Crystal record: Ru7Co (Amm2)

The starting structure is that of Ru (P6_3/mmc), with 1/8 of the Ru replaced by Co in one ordered arrangement.

Structure relaxed by PBEsol in the program VASP. Relaxed separately: the machine-learned potential PET-OMat-S.

Computing times, on virtual CPUs of a shared server
Method | k-points | One run
PBEsol (VASP) | 15×6×6 | 3.3 min on 2 CPUs
PET-OMat-S | n/a | under 1 s on 1 CPU
One run is the wall time to compute the 8-atom cell from scratch, at fixed geometry with those k-points, plus any analysis of its bands, orbitals and charges, which differs between methods.

The density of states is a broadened average over interpolated bands, and can be 20% or more from the value at the Fermi level itself. The properties listed below are for a state with no moment on Co. The k-mesh alone can make changes of about 3% in the density of states, so its trend here is hardly resolved.

The crystal is orthorhombic (Amm2). Its primitive cell in JSON:
{"lattice_angstrom": [[0.0, 2.6746, 0.0], [4.6096, 0.0, 4.2003], [4.6096, 0.0, -4.2003]], "species": ["Co", "Ru", "Ru", "Ru", "Ru", "Ru", "Ru", "Ru"], "fractional": [[0.5, 0.0421, 0.0421], [0.0, 0.7145, 0.2072], [0.0, 0.7946, 0.7946], [0.5, 0.4553, 0.9571], [0.5, 0.54, 0.54], [0.0, 0.2072, 0.7145], [0.0, 0.2893, 0.2893], [0.5, 0.9571, 0.4553]]}

At 0 K, PET-OMat-S finds no imaginary vibration in a supercell of 32 atoms. In PBEsol it is unstable against its elements.

Formation energy (eV/atom): PBEsol gives 0.040, PET-OMat-S gives 0.046
Volume per atom (Å³): PBEsol gives 12.95, PET-OMat-S gives 13.40
Bulk modulus (GPa): PET-OMat-S gives 280
Density of states at E_F (states/eV per atom): PBEsol gives 0.95

It has no band gap in PBEsol, and the states at the Fermi level are mainly Ru d and Co d.